MoWTl2O8 (Immm)

This crystal was modelled from MoInO4 (Cmmm) by replacing In by Tl, then replacing 50% of the Mo by W in an ordered pattern.

Method
r2SCAN: meta-GGA DFT (VASP), gave the structure
PBEsol: plane-wave DFT (VASP), relaxed for itself
MACE-MPA-0: machine-learned potential, relaxed for itself
rMS-RPBEl: meta-GGA DFT (VASP), at the r2SCAN geometry

Computing times, on virtual CPUs of a shared Intel Xeon server
Method | k-points | One run
r2SCAN (VASP) | 7×7×7 | not given
PBEsol (VASP) | 7×7×7 | not given
LAK (VASP) | 7×7×7 | not given
rMS-RPBEl (VASP) | 7×7×7 | not given
HSE12 (VASP) | 4×4×4 | not given
MACE-MPA-0 | n/a | under 1 s on 1 CPU
PBEsol+DMFT (w2dynamics) | 6×6×6 | 12 min on 8 CPUs
One run is the wall time to compute the 12-atom cell from scratch, at fixed geometry with those k-points, plus any analysis of its bands, orbitals and charges, which differs between methods. DMFT's k-points and times are for primitive cells, which can have fewer atoms, and one run covers its bands and all the iterations of its loop.

Optical values are for the mean permittivity over polarisations, from direct transitions, broadened by 0.1 eV or more, and lack excitons, local fields and phonons. They have a k-mesh of their own (10×10×10), which can leave them a few per cent off. Free electrons have Gaussian fillings of 0.2 eV here, and an assumed damping of 0.1 eV. In tests on transparent crystals, the index at 589 nm was typically 11% too high in PBEsol and 6% too high in r2SCAN. In tests on known metals, the reflectance of orange or red light was typically 5 points off, but up to 30 in coloured ones such as copper and gold. In tests on known crystals, the index and extinction at 193 nm were typically 0.1 off, and at times 0.6. rMS-RPBEl is a regularised meta-GGA “made simple”, meant for molecules on metals.

Structure
{"space_group": "Immm (No. 71)", "abc_angstrom": [6.249, 7.055, 7.181], "angles": [90, 90, 90], "sites": [["O", "4g", 0, 0.2295, 0], ["O", "4h", 0.5, 0.2376, 0], ["O", "8m", 0.2625, 0, 0.3206], ["W", "2d", 0, 0.5, 0], ["Mo", "2c", 0, 0, 0.5], ["Tl", "4e", 0.2515, 0, 0]]}

Properties
Property | r2SCAN | PBEsol | MACE-MPA-0 | rMS-RPBEl
Formation energy (eV/atom) | −1.537 | −1.465 | n/a | n/a
Volume per atom (Å³) | 13.19 | 13.23 | 13.79 | n/a
Reflectance at 589 nm (%) | 11.4 | 15.8 | n/a | 13.7
Refractive index at 589 nm | 1.91 | 2.17 | n/a | 2.08
Extinction coefficient at 193 nm | 0.99 | 1.10 | n/a | 0.98
Bulk modulus (GPa) | n/a | n/a | 138 | n/a

It has no band gap in r2SCAN, and the states at the Fermi level are mainly Mo d and O p. The hybrid HSE06 in the program VASP has no result, as it failed a test of convergence. Dynamical mean-field theory (PBEsol+DMFT in w2dynamics; U = 3.7 eV and J = 0.53 eV on Mo d; a static U of 8 eV on O p) describes the paramagnet at 600 K. Such results depend on U and J, and some true Mott insulators stay metals. The paramagnet is a metal whose quasiparticles are damped, so its mass enhancement is rough. It has a mass enhancement of 1.6 and no large unscreened d moment.

Stability
At 0 K, MACE-MPA-0 finds no imaginary vibration at the zone centre. Its r2SCAN energy of mixing from MoTlO4 and WTlO4 in the Cmmm structure is +10 meV/atom.